Relaxed structures: In2GaSb3Te9

In a sheet of In2GaSb3Te9, every Te atom was replaced by S or Se. Each began in the structure of In2GaSb3Te9, and the atoms and the in-plane lattice relaxed within its symmetry.

A sheet of In2GaSb3S9, relaxed in PBEsol (VASP):
15
Lattice="-5.6914 3.2859 0 0 -6.5719 0 0 0 19.1672" pbc="T T F"
S -1.793 -5.416 6.546
S 0 -2.311 6.546
S -3.899 -2.13 6.546
Ga 0 -4.381 7.626
In -1.897 -1.095 7.733
In -3.794 2.191 7.733
S 0 -6.539 9.401
S -1.869 -3.302 9.401
S -3.823 -0.016 9.401
Sb -3.787 -2.195 11.198
Sb 0 -2.182 11.198
Sb -1.904 1.091 11.198
S 0 -4.381 12.645
S -1.897 -1.095 12.661
S -3.794 2.191 12.661

A sheet of In2GaSb3Se9, unstable to distortion according to a learned potential, relaxed in PBEsol (VASP):
15
Lattice="-5.9153 3.4152 0 0 -6.8305 0 0 0 19.4959" pbc="T T F"
Se -1.866 -5.631 6.514
Se 0 -2.398 6.514
Se -4.049 -2.216 6.514
Ga 0 -4.554 7.739
In -1.972 -1.138 7.808
In -3.944 2.277 7.808
Se 0 -6.788 9.559
Se -1.935 -3.436 9.559
Se -3.98 -0.021 9.559
Sb -3.931 -2.284 11.437
Sb 0 -2.263 11.437
Sb -1.984 1.131 11.437
Se 0 -4.554 12.987
Se -1.972 -1.138 13.012
Se -3.944 2.277 13.012
